Ni2AuCuIn2 (P3m1)

Ni2AuCuIn2 was modelled from Ni2AgCuIn2 (P3m1; itself made from Ni2In by substitution) by replacing Ag by Au.

Method
VASP relaxed the cell in PBEsol, with PBE PAW potentials (Ni, Cu, In_d, Au), a 500 eV cutoff, Gaussian smearing of 0.1 eV. A copy was also relaxed with the machine-learned potential MACE-MPA-0.

Computing times, on virtual CPUs of a shared AMD EPYC server
Method | k-points | One run
PBEsol (VASP) | 9×9×7 | not given
r2SCAN (VASP) | 9×9×7 | not given
MACE-MPA-0 | n/a | under 1 s on 1 CPU
PBEsol+DMFT (w2dynamics) | 12×12×8 | 13 min on 8 CPUs
One run is the wall time to compute the 6-atom cell from scratch, at fixed geometry with those k-points, plus any analysis of its bands, orbitals and charges, which differs between methods. DMFT's k-points and times are for primitive cells, which can have fewer atoms, and one run covers its bands and all the iterations of its loop.

A machine-learned potential finds that this structure, once disturbed, distorts and gains at least 14 meV per atom. The properties listed below are for a state with no moment on Ni. The density of states is a broadened average over interpolated bands, and can be 20% or more from the value at the Fermi level itself.

Properties
Property | PBEsol | MACE-MPA-0
Formation energy (eV/atom) | −0.045 | −0.028
Volume per atom (Å³) | 14.97 | 15.72
Density of states at E_F (states/eV per atom) | 0.48 | n/a

It has no band gap in PBEsol. Dynamical mean-field theory (PBEsol+DMFT in w2dynamics; U = 8.5 eV and J = 0.93 eV on Ni d) describes the paramagnet at 600 K. Such results depend on U and J. The paramagnet is a Fermi liquid. It has a mass enhancement of 1.3 and no large unscreened d moment.

Stability
At 0 K, MACE-MPA-0 finds almost no stiffness against one strain.

Structure
data_Ni2AuCuIn2
_symmetry_space_group_name_H-M 'P3m1'
_symmetry_Int_Tables_number 156
_cell_length_a 4.328
_cell_length_b 4.328
_cell_length_c 5.537
_cell_angle_alpha 90
_cell_angle_beta 90
_cell_angle_gamma 120
loop_
_atom_site_label
_atom_site_fract_x
_atom_site_fract_y
_atom_site_fract_z
Ni1 0 0 0.4796
Ni2 0.3333 0.6667 0.1662
Cu1 0 0 0.0216
Au1 0.6667 0.3333 0.8467
In1 0.6667 0.3333 0.325
In2 0.3333 0.6667 0.6608